Relaxed structures: TaGaAs

Films of TaGaAs with (001) faces were cut to different thicknesses. Each has the bulk's composition, and bare surfaces. Indices refer to the conventional cell of the ordered crystal (C2). The in-plane lattice was held at the bulk's, and all atoms relaxed.

The (001) surface of TaGaAs (C2), 4.5 Å film, relaxed in PBEsol (GPAW):
6
Lattice="4.9398 0 0 -2.4699 4.3036 0 0 0 15.3234" pbc="T T F"
As 3.543 0.561 6.24
Ga -1.325 3.721 6.519
Ta 1.202 2.064 6.869
Ta 3.377 2.064 8.455
Ga 0.964 3.721 8.804
As 1.036 0.561 9.083

The (001) surface of TaGaAs (C2), 11.3 Å film, relaxed in PBEsol (GPAW):
15
Lattice="4.9398 0 0 -2.4699 4.3036 0 0 0 22.0776" pbc="T T F"
As 3.69 1.075 6.198
Ga -1.013 3.593 6.373
Ta 1.257 1.982 6.684
As 0.986 0.531 8.741
Ta 3.442 2.01 8.765
Ga 1.047 3.521 8.755
Ta 2.199 0.065 11.039
As -0.271 1.502 11.039
Ga 2.199 2.912 11.039
As 3.412 0.531 13.337
Ta 0.956 2.01 13.312
Ga -1.588 3.521 13.323
Ta 3.141 1.982 15.393
Ga 0.471 3.593 15.704
As 0.708 1.075 15.879

The (001) surface of TaGaAs (C2), 18.0 Å film, relaxed in PBEsol (GPAW):
24
Lattice="4.9398 0 0 -2.4699 4.3036 0 0 0 28.8318" pbc="T T F"
As 3.64 1.101 6.203
Ga -1.127 3.626 6.344
Ta 1.198 2.027 6.682
As 0.993 0.557 8.738
Ga 1.038 3.571 8.737
Ta 3.451 2.051 8.762
As -0.281 1.481 11.019
Ga 2.166 2.919 11.006
Ta 2.194 0.055 11.061
Ga -1.591 3.498 13.249
As 3.389 0.609 13.333
Ta 0.92 2.064 13.292
As 0.829 0.609 15.499
Ta 3.298 2.064 15.54
Ga 0.869 3.498 15.583
Ta 2.024 0.055 17.771
As -0.44 1.481 17.813
Ga 2.052 2.919 17.826
As 3.225 0.557 20.094
Ta 0.767 2.051 20.069
Ga -1.76 3.571 20.095
Ta 3.02 2.027 22.15
Ga 0.405 3.626 22.488
As 0.578 1.101 22.629
